Crystal record: TiNbGe2 (Amm2)

This crystal was built from TiTaGe2 (Pmm2; itself made from TiSi by substitution) by replacing Ta by Nb.

Method
We optimised the atoms and lattice with plane-wave PBEsol in our DFT code, keeping the symmetry. We then ran r2SCAN+rVV10 (VASP) on the result. For comparison we relaxed it with LDA (VASP).

Computing times, on virtual CPUs of a shared Intel Xeon (Granite Rapids) server
Method | k-points | One run
PBEsol (our DFT code) | 5×15×15 | 2.2 min on 1 CPU
LDA (VASP) | 5×15×15 | not given
r2SCAN+rVV10 (VASP) | 5×15×15 | not given
One run is the wall time to compute the 4-atom cell from scratch, at fixed geometry with those k-points, plus any analysis of its bands, orbitals and charges, which differs between methods.

The density of states is a broadened average over interpolated bands, and can be 20% or more from the value at the Fermi level itself. The Fermi velocity is from interpolated bands, which at times puts it 10 to 20% too low.

Structure
The crystal is orthorhombic, Amm2 (No. 38), with a = 8.407 Å, b = 3.060 Å, c = 5.034 Å. Its sites are Ti 2a (0, 0, 0.972); Ge 4c (0.247, 0, 0.630); Nb 2b (1/2, 0, 0.972).

Properties
Property | PBEsol | r2SCAN+rVV10 | LDA
Formation energy (eV/atom) | −0.411 | n/a | −0.407
Volume per atom (Å³) | 16.19 | n/a | 16.00
Bulk modulus (GPa) | 149 | n/a | n/a
Density of states at E_F (states/eV per atom) | 0.46 | 0.39 | 0.53
Shear modulus (GPa) | 44 | n/a | n/a
Debye temperature from elasticity (K) | 324 | n/a | n/a
Highest phonon at Γ (cm⁻¹) | 315 | n/a | n/a
Mean Fermi velocity (10⁵ m/s) | 5.6 | 6.4 | 5.1

It has no band gap in PBEsol, and the states at the Fermi level are mainly Ti d and Nb d. The machine-learned potential SevenNet-l3i5 has no result, as it relaxes the parent to another structure.

Stability
At 0 K, PBEsol finds no imaginary vibration at the zone centre.